Relaxed structures: Pt2GeSi

The amount of Al in Pt2GeSi was varied, by putting it in place of one Si atom (next to 2 Ge and 6 Pt) in cells of 32 and 16 atoms. In each cell the atoms and the lattice relaxed.

Pt2GeSi (Pm), relaxed in PBEsol (VASP):
{"group": "Pm", "cell": {"a": 5.666, "b": 7.314, "c": 6.002, "beta": 90.13}, "sites": [["Ge", "1a", 0.681, 0, 0.0852], ["Ge", "1b", 0.182, 0.5, 0.4184], ["Ge", "2c", 0.3165, 0.2509, 0.9117], ["Pt", "1a", 0.5015, 0, 0.6767], ["Pt", "1a", 0.9967, 0, 0.7936], ["Pt", "1b", 0.5118, 0.5, 0.6927], ["Pt", "1b", 0.9897, 0.5, 0.8127], ["Pt", "2c", 0.5053, 0.2546, 0.3123], ["Pt", "2c", 0.9982, 0.246, 0.1991], ["Si", "1a", 0.1818, 0, 0.4132], ["Si", "1b", 0.6813, 0.5, 0.0892], ["Si", "2c", 0.8171, 0.2495, 0.586]]}

Pt2GeSi (Pm), relaxed in PBE (SIESTA):
{"group": "Pm", "cell": {"a": 5.779, "b": 7.389, "c": 6.109, "beta": 90.15}, "sites": [["Ge", "1a", 0.6812, 0, 0.0842], ["Ge", "1b", 0.1833, 0.5, 0.4198], ["Ge", "2c", 0.3146, 0.2513, 0.912], ["Pt", "1a", 0.5015, 0, 0.6743], ["Pt", "1a", 0.995, 0, 0.7902], ["Pt", "1b", 0.5139, 0.5, 0.6937], ["Pt", "1b", 0.9867, 0.5, 0.8132], ["Pt", "2c", 0.507, 0.256, 0.3121], ["Pt", "2c", 0.9987, 0.2447, 0.2014], ["Si", "1a", 0.1842, 0, 0.4133], ["Si", "1b", 0.6828, 0.5, 0.0894], ["Si", "2c", 0.8154, 0.2494, 0.5856]]}

Al substituting for Si (next to 2 Ge and 6 Pt) in Pt2GeSi (Pm), 12.5% Al, relaxed in PBEsol (VASP):
32
Lattice="-5.6516 0 -6.0195 5.6788 0 -6.0455 5.6652 -7.2861 -0.013" pbc="T T T"
Pt 2.891 -5.431 -10.198
Pt 2.891 -1.855 -10.198
Si 6.71 -7.283 -9.565
Ge 1.041 -3.643 -9.562
Si -1.022 -1.813 -8.552
Si 4.647 -5.457 -8.535
Si 4.647 -1.829 -8.535
Pt 2.857 -7.256 -7.961
Pt 2.857 -0.03 -7.961
Pt 2.917 -3.643 -7.928
Pt -0.002 -0.008 -7.281
Pt -0.053 -3.643 -7.185
Pt 5.662 -3.643 -7.218
Ge 7.478 -5.463 -6.58
Ge 1.826 -5.425 -6.54
Ge 1.826 -1.862 -6.54
Ge 3.873 -7.276 -5.535
Si -1.784 -3.643 -5.501
Al 3.874 -3.643 -5.478
Ge 3.873 -0.01 -5.535
Pt -0.015 -5.493 -4.839
Pt 5.682 -5.515 -4.848
Pt -0.015 -1.793 -4.839
Pt 5.682 -1.771 -4.848
Pt 2.832 -5.503 -4.119
Pt 2.832 -1.783 -4.119
Ge 1.061 -3.643 -3.536
Si 1.032 -0.003 -3.519
Si 4.629 -5.474 -2.533
Pt 2.904 -3.643 -1.867
Pt 5.65 -7.278 -1.261
Ge 1.799 -1.824 -0.535

Al substituting for Si (next to 2 Ge and 6 Pt) in Pt2GeSi (Pm), 12.5% Al, relaxed in PBE (SIESTA):
32
Lattice="-5.7657 0 -6.1293 5.7915 0 -6.1539 5.7786 -7.3579 -0.0123" pbc="T T T"
Pt 2.956 -5.478 -10.383
Pt 2.956 -1.88 -10.383
Ge 1.07 -3.679 -9.724
Si 1.08 0 -9.724
Si 4.73 -5.514 -8.693
Si -1.055 -1.83 -8.711
Si 4.73 -1.844 -8.693
Pt 2.915 -7.326 -8.117
Pt 2.989 -3.679 -8.062
Pt 2.915 -0.032 -8.117
Pt -0.008 -0.011 -7.434
Pt -0.071 -3.679 -7.312
Pt 5.758 -3.679 -7.342
Ge 1.849 -5.475 -6.656
Ge 7.613 -5.512 -6.696
Ge 1.849 -1.883 -6.656
Ge 3.952 -7.349 -5.645
Si -1.813 -3.679 -5.599
Al 3.957 -3.679 -5.574
Ge 3.952 -0.009 -5.645
Pt -0.013 -5.556 -4.911
Pt 5.792 -5.575 -4.921
Pt -0.013 -1.802 -4.911
Pt 5.792 -1.782 -4.921
Pt 2.896 -5.551 -4.194
Pt 2.896 -1.807 -4.194
Ge 1.086 -3.679 -3.588
Si 1.067 0 -3.582
Si 4.711 -5.528 -2.581
Pt 2.972 -3.679 -1.897
Pt 5.758 -7.346 -1.305
Ge 1.822 -1.846 -0.542

Al substituting for Si (next to 2 Ge and 6 Pt) in Pt2GeSi (Pm), 25% Al, relaxed in PBEsol (VASP):
16
Lattice="-5.6268 0 0.0152 0.0159 0 -6.0338 0 -7.3336 0" pbc="T T T"
Al -1.781 -3.667 -5.463
Ge -1.774 0 -5.519
Pt 0.003 -5.548 -4.847
Pt 0.003 -1.785 -4.847
Pt -2.802 -5.546 -4.112
Pt -2.802 -1.788 -4.112
Ge -4.587 -3.667 -3.552
Si -4.609 0 -3.5
Si -1.025 -5.497 -2.501
Si -1.025 -1.837 -2.501
Pt -2.748 -3.667 -1.894
Pt -2.808 0 -1.889
Pt -0.026 -3.667 -1.186
Pt -0.014 0 -1.248
Ge -3.819 -5.465 -0.503
Ge -3.819 -1.869 -0.503

Al substituting for Si (next to 2 Ge and 6 Pt) in Pt2GeSi (Pm), 25% Al, relaxed in PBE (SIESTA):
16
Lattice="-5.7602 0 0.0159 0.0167 0 -6.1548 0 -7.3666 0" pbc="T T T"
Al -1.812 -3.683 -5.577
Ge -1.807 0 -5.648
Pt -0.002 -5.583 -4.929
Pt -0.002 -1.783 -4.929
Pt -2.863 -5.566 -4.196
Pt -2.863 -1.801 -4.196
Ge -4.685 -3.683 -3.608
Si -4.698 0 -3.562
Si -1.06 -5.524 -2.562
Si -1.06 -1.843 -2.562
Pt -2.798 -3.683 -1.922
Pt -2.867 0 -1.937
Pt -0.013 0 -1.3
Pt -0.044 -3.683 -1.208
Ge -3.926 -5.485 -0.504
Ge -3.926 -1.881 -0.504
